Crystal record: W2Mo2STe7 (Pm)

The starting structure is that of MoTe2 (P2_1/m), with 1/2 of the Mo replaced by W and 1/8 of the Te replaced by S in one ordered arrangement.

Structure relaxed by PBE+D3(BJ) in the program GPAW.

Computing times, on virtual CPUs of a shared server
Method | k-points | One run
PBE+D3(BJ) (GPAW) | 5×9×2 | 87 s on 8 CPUs
One run is the wall time to compute the 12-atom cell from scratch, at fixed geometry with those k-points, plus any analysis of its bands, orbitals and charges, which differs between methods.

The density of states is a broadened average over interpolated bands, and can be 20% or more from the value at the Fermi level itself. The formation energy's elemental references include the S8 molecule.

The crystal is monoclinic (Pm). Its primitive cell in POSCAR format:
W2Mo2STe7
1.0
6.2719 0 -0.2145
0 3.4214 0
-1.0617 0 13.2164
S Mo Te W
1 2 7 2
Direct
0.5225 0.5 0.3629
0.2078 0 0.0125
0.649 0 0.4827
0.4272 0.5 0.8951
0.6227 0 0.1176
0.9109 0 0.8469
0.1405 0.5 0.1616
0.4314 0 0.6481
0.9317 0.5 0.5999
0.0159 0 0.3784
0.8422 0.5 0.9974
0.2981 0.5 0.4968

Method | Formation energy (eV/atom) | Volume per atom (Å³) | Density of states within 0.4 eV of E_F (states/eV per atom)
PBE+D3(BJ) | −0.260 | 23.57 | 0.35

It has no band gap in PBE+D3(BJ), and the states at the Fermi level are mainly Mo d, Te p and W d.